Ba4CdSnAs4 (Cm)

This crystal was built from Ba2CdAs2 (Cmc21) by replacing 50% of the Cd by Sn in an ordered pattern.

PBEsol: plane-wave DFT (our DFT code), gave the structure
PBE0: hybrid DFT (VASP), at the PBEsol geometry
PET-MAD-S 1.6: machine-learned potential, relaxed for itself

Computing times, on virtual CPUs of a shared Intel Xeon (Granite Rapids) server
Method | k-points | One run
PBEsol (our DFT code) | 6×3×6 | 84 s on 1 CPU
r2SCAN+rVV10 (VASP) | 6×3×6 | not given
PBE0 (VASP) | 3×2×3 | not given
PET-MAD-S 1.6 | n/a | under 1 s on 1 CPU
One run is the wall time to compute the 10-atom cell from scratch, at fixed geometry with those k-points, plus any analysis of its bands, orbitals and charges, which differs between methods.

The cell's proportions changed by 29% as it relaxed. The PBE0 k-mesh misses a band edge, which was reached by a step of 0.13 eV along the PBEsol bands.

{"space_group": "Cm (No. 8)", "abc_angstrom": [19.942, 4.425, 7.268], "angles": [90, 91.51, 90], "sites": [["As", "2a", 0.0786, 0, 0.571], ["As", "2a", 0.9229, 0, 0.0773], ["As", "2a", 0.3267, 0, 0.5519], ["As", "2a", 0.6836, 0, 0.0247], ["Sn", "2a", 0.106, 0, 0.9347], ["Cd", "2a", 0.8757, 0, 0.4066], ["Ba", "2a", 0.3038, 0, 0.0619], ["Ba", "2a", 0.7022, 0, 0.5743], ["Ba", "2a", 0.4699, 0, 0.7708], ["Ba", "2a", 0.5305, 0, 0.2589]]}

Method | Band gap (eV) | Formation energy (eV/atom) | Volume per atom (Å³) | Bulk modulus (GPa)
PBEsol | 0.00 | −0.903 | 32.06 | 34
PBE0 | 0.95 | n/a | n/a | n/a
PET-MAD-S 1.6 | n/a | −1.099 | 33.40 | 34

It has no band gap in PBEsol.

At 0 K, PBEsol finds no imaginary vibration at the zone centre.